Relaxed structures: BaGa2H2

In BaGa2H2, one H atom in 12 was replaced by C, O or F. All runs used one cell of 30 atoms, in which the atoms and the lattice relaxed.

BaGa2H2 (P-3m1), relaxed in PBE (Quantum ESPRESSO) (doubtful):
{"group": "P-3m1", "cell": {"a": 4.553, "c": 4.937}, "sites": [["Ba", "1a", 0, 0, 0], ["Ga", "2d", "1/3", "2/3", 0.4702], ["H", "2d", "1/3", "2/3", 0.1257]]}

BaGa2H2 (P-3m1), relaxed in r2SCAN (GPAW):
{"group": "P-3m1", "cell": {"a": 4.53, "c": 4.978}, "sites": [["Ba", "1a", 0, 0, 0], ["Ga", "2d", "1/3", "2/3", 0.4698], ["H", "2d", "1/3", "2/3", 0.1272]]}

C substituting for H in BaGa2H2 (P-3m1), 1 in 12, relaxed in PBE (Quantum ESPRESSO):
{"group": "P31m", "cell": {"a": 7.853, "c": 10.388}, "sites": [["Ba", "3c", 0, 0.6719, 0.4914], ["Ba", "3c", 0, 0.6745, 0.01], ["C", "1a", 0, 0, 0.9409], ["Ga", "1a", 0, 0, 0.2658], ["Ga", "1a", 0, 0, 0.758], ["Ga", "2b", "1/3", "2/3", 0.2709], ["Ga", "2b", "1/3", "2/3", 0.7646], ["Ga", "3c", 0, 0.3356, 0.2398], ["Ga", "3c", 0, 0.3422, 0.7249], ["H", "1a", 0, 0, 0.4333], ["H", "2b", "1/3", "2/3", 0.4351], ["H", "2b", "1/3", "2/3", 0.9273], ["H", "3c", 0, 0.3359, 0.0773], ["H", "3c", 0, 0.3387, 0.5587]]}

O substituting for H in BaGa2H2 (P-3m1), 1 in 12, relaxed in PBE (Quantum ESPRESSO):
{"group": "P31m", "cell": {"a": 7.846, "c": 10.287}, "sites": [["Ba", "3c", 0, 0.6683, 0.4971], ["Ba", "3c", 0, 0.6836, 0.999], ["Ga", "1a", 0, 0, 0.2695], ["Ga", "1a", 0, 0, 0.7613], ["Ga", "2b", "1/3", "2/3", 0.2718], ["Ga", "2b", "1/3", "2/3", 0.7613], ["Ga", "3c", 0, 0.335, 0.7255], ["Ga", "3c", 0, 0.3362, 0.2394], ["H", "1a", 0, 0, 0.4365], ["H", "2b", "1/3", "2/3", 0.4376], ["H", "2b", "1/3", "2/3", 0.9262], ["H", "3c", 0, 0.3383, 0.5598], ["H", "3c", 0, 0.3422, 0.0756], ["O", "1a", 0, 0, 0.9495]]}

F substituting for H in BaGa2H2 (P-3m1), 1 in 12, relaxed in PBE (Quantum ESPRESSO):
{"group": "P31m", "cell": {"a": 7.903, "c": 10.0}, "sites": [["Ba", "3c", 0, 0.3315, 0.0008], ["Ba", "3c", 0, 0.3353, 0.4969], ["F", "1a", 0, 0, 0.9572], ["Ga", "1a", 0, 0, 0.2721], ["Ga", "1a", 0, 0, 0.7435], ["Ga", "2b", "1/3", "2/3", 0.2667], ["Ga", "2b", "1/3", "2/3", 0.7624], ["Ga", "3c", 0, 0.665, 0.7303], ["Ga", "3c", 0, 0.6661, 0.2381], ["H", "1a", 0, 0, 0.4442], ["H", "2b", "1/3", "2/3", 0.4368], ["H", "2b", "1/3", "2/3", 0.933], ["H", "3c", 0, 0.6634, 0.5606], ["H", "3c", 0, 0.6648, 0.0683]]}

F substituting for H in BaGa2H2 (P-3m1), 1 in 12, relaxed in r2SCAN (GPAW):
{"group": "P31m", "cell": {"a": 7.856, "c": 10.043}, "sites": [["Ba", "3c", 0, 0.665, 0.5027], ["Ba", "3c", 0, 0.6685, 0.9992], ["F", "1a", 0, 0, 0.0446], ["Ga", "1a", 0, 0, 0.2519], ["Ga", "1a", 0, 0, 0.7293], ["Ga", "2b", "1/3", "2/3", 0.2371], ["Ga", "2b", "1/3", "2/3", 0.7336], ["Ga", "3c", 0, 0.3337, 0.7626], ["Ga", "3c", 0, 0.3347, 0.2692], ["H", "1a", 0, 0, 0.5578], ["H", "2b", "1/3", "2/3", 0.0669], ["H", "2b", "1/3", "2/3", 0.5638], ["H", "3c", 0, 0.3347, 0.9323], ["H", "3c", 0, 0.3356, 0.4386]]}
